Relaxed structures: InGaS2

Films of InGaS2 were cut with (010) or (100) faces. Each has the bulk's composition, and bare surfaces. Indices refer to the conventional cell of the ordered crystal (P21/m). The in-plane lattice was held at the bulk's, and all atoms relaxed.

InGaS2 (P21/m), relaxed in r2SCAN+D3(BJ)-ATM:
{"group": "P2_1/m", "cell": {"a": 6.674, "b": 3.677, "c": 9.449, "beta": 110.2}, "sites": [["Ga", "2e", 0.0591, 0.25, 0.6424], ["In", "2e", 0.2278, 0.75, 0.0504], ["S", "2e", 0.1685, 0.25, 0.4283], ["S", "2e", 0.3154, 0.25, 0.8616]]}

The (010) surface of InGaS2 (P21/m), 11.0 Å film, relaxed in r2SCAN+D3(BJ)-ATM:
24
Lattice="9.4518 -0.1627 0 -2.2028 6.3011 0 0 0 22.1675" pbc="T T F"
S -0.414 4.395 6.123
In 0.201 1.689 6.537
S 3.5 4.881 6.598
Ga 1.376 5.309 6.855
Ga 5.956 0.105 8.248
S 7.398 1.764 8.211
In 7.195 4.596 8.228
S 3.644 0.817 8.269
S -0.18 4.24 10.094
In -0.11 1.383 10.192
S 3.614 5.137 10.231
Ga 1.341 5.812 10.191
S 3.635 1.001 11.936
Ga 5.908 0.326 11.976
In 7.359 4.756 11.976
S 7.429 1.899 12.073
In 0.054 1.542 13.939
S 3.605 5.322 13.898
Ga 1.293 6.034 13.919
S -0.149 4.375 13.956
Ga 5.873 0.829 15.312
S 3.749 1.257 15.57
In 7.048 4.45 15.63
S 7.663 1.744 16.044

The (100) surface of InGaS2 (P21/m), 12.7 Å film, relaxed in HSE06:
16
Lattice="3.7203 0 0 0 9.7449 0 0 0 23.4838" pbc="T T F"
S 2.79 0.297 6.458
In 0.93 8.235 7.219
S 2.79 4.081 7.515
Ga 2.79 1.767 8.069
Ga 0.93 4.167 8.923
S 0.93 1.879 9.502
In 2.79 7.636 10.047
S 0.93 5.659 10.539
S 2.79 7.371 12.944
In 0.93 5.394 13.437
S 2.79 1.405 13.982
Ga 2.79 8.863 14.561
Ga 0.93 1.518 15.415
S 0.93 8.949 15.969
In 2.79 4.795 16.265
S 0.93 2.987 17.026

The (100) surface of InGaS2 (P21/m), 12.7 Å film, relaxed in PBEsol:
16
Lattice="3.667 0 0 0 9.1867 0 0 0 23.4838" pbc="T T F"
S 2.75 9.174 6.385
In 0.917 7.43 7.298
S 2.75 3.721 7.549
Ga 2.75 1.391 8.055
Ga 0.917 3.757 8.982
S 0.917 1.452 9.518
In 2.75 7.121 9.981
S 0.917 5.205 10.643
S 2.75 7.079 12.841
In 0.917 5.162 13.503
S 2.75 1.645 13.966
Ga 2.75 8.527 14.501
Ga 0.917 1.705 15.429
S 0.917 8.562 15.935
In 2.75 4.853 16.186
S 0.917 3.109 17.099

The (100) surface of InGaS2 (P21/m), 12.7 Å film, relaxed in r2SCAN:
16
Lattice="3.7027 0 0 0 9.6257 0 0 0 23.4838" pbc="T T F"
S 2.777 0.196 6.495
In 0.926 8.015 7.268
S 2.777 3.955 7.559
Ga 2.777 1.638 8.124
Ga 0.926 4.032 8.97
S 0.926 1.746 9.567
In 2.777 7.485 10.018
S 0.926 5.529 10.579
S 2.777 7.341 12.904
In 0.926 5.385 13.465
S 2.777 1.499 13.917
Ga 2.777 8.839 14.514
Ga 0.926 1.606 15.36
S 0.926 8.915 15.925
In 2.777 4.855 16.216
S 0.926 3.049 16.989

The (100) surface of InGaS2 (P21/m), 12.7 Å film, relaxed in r2SCAN+D3(BJ)-ATM:
16
Lattice="3.677 0 0 0 9.4559 0 0 0 23.4838" pbc="T T F"
S 2.758 0.06 6.516
In 0.919 7.688 7.258
S 2.758 3.758 7.645
Ga 2.758 1.437 8.197
Ga 0.919 3.818 9.061
S 0.919 1.53 9.653
In 2.758 7.261 9.982
S 0.919 5.334 10.65
S 2.758 7.309 12.834
In 0.919 5.382 13.502
S 2.758 1.657 13.831
Ga 2.758 8.826 14.423
Ga 0.919 1.75 15.287
S 0.919 8.886 15.838
In 2.758 4.955 16.226
S 0.919 3.127 16.968
